Relaxed structures: Mo2SSe2Te

One point defect at a time was put into Mo2SSe2Te: Se vacancy (site 1 of 2); Se vacancy (site 2 of 2); Se-on-Te antisite. The perfect cell has 24 atoms. Its lattice was held, and the atoms relaxed.

A neutral Se vacancy (site 1 of 2) in Mo2SSe2Te (P3m1), 24-atom cell, spin-polarized, relaxed in PBE+D3(BJ) (GPAW):
{"group": "P3m1", "cell": {"a": 6.592, "c": 12.761}, "sites": [["Mo", "1a", 0, 0, 0.2317], ["Mo", "1b", "1/3", "2/3", 0.7558], ["Mo", "3d", 0.324, 0.162, 0.7563], ["Mo", "3d", 0.5, 0, 0.2326], ["S", "1b", "1/3", "2/3", 0.1165], ["S", "3d", 0.3339, 0.167, 0.1163], ["Se", "1a", 0, 0, 0.8878], ["Se", "3d", 0.0009, 0.5005, 0.6261], ["Se", "3d", 0.503, 0.006, 0.8854], ["Te", "1b", "1/3", "2/3", 0.3831], ["Te", "3d", 0.3321, 0.166, 0.383]]}

A neutral Se vacancy (site 2 of 2) in Mo2SSe2Te (P3m1), 24-atom cell, relaxed in PBE+D3(BJ) (GPAW):
{"group": "P3m1", "cell": {"a": 6.592, "c": 12.761}, "sites": [["Mo", "1a", 0, 0, 0.2312], ["Mo", "1b", "1/3", "2/3", 0.7572], ["Mo", "3d", 0.3254, 0.1627, 0.7572], ["Mo", "3d", 0.5001, 0.0002, 0.2311], ["S", "1b", "1/3", "2/3", 0.1149], ["S", "3d", 0.333, 0.1665, 0.1149], ["Se", "1a", 0, 0, 0.6266], ["Se", "3d", 0.0016, 0.5008, 0.8876], ["Se", "3d", 0.5029, 0.0057, 0.6281], ["Te", "1b", "1/3", "2/3", 0.3816], ["Te", "3d", 0.3334, 0.1667, 0.3817]]}

A neutral Se-on-Te antisite in Mo2SSe2Te (P3m1), 24-atom cell, relaxed in PBE+D3(BJ) (GPAW):
{"group": "P3m1", "cell": {"a": 6.592, "c": 12.761}, "sites": [["Mo", "1a", 0, 0, 0.7564], ["Mo", "1c", "2/3", "1/3", 0.2337], ["Mo", "3d", 0.0003, 0.5002, 0.7558], ["Mo", "3d", 0.1646, 0.3293, 0.2344], ["S", "1a", 0, 0, 0.1155], ["S", "3d", 0.0011, 0.5005, 0.1182], ["Se", "1a", 0, 0, 0.3674], ["Se", "1c", "2/3", "1/3", 0.6258], ["Se", "1c", "2/3", "1/3", 0.8867], ["Se", "3d", 0.166, 0.3321, 0.6254], ["Se", "3d", 0.1669, 0.3338, 0.8869], ["Te", "3d", 0.5, 0.0001, 0.3842]]}
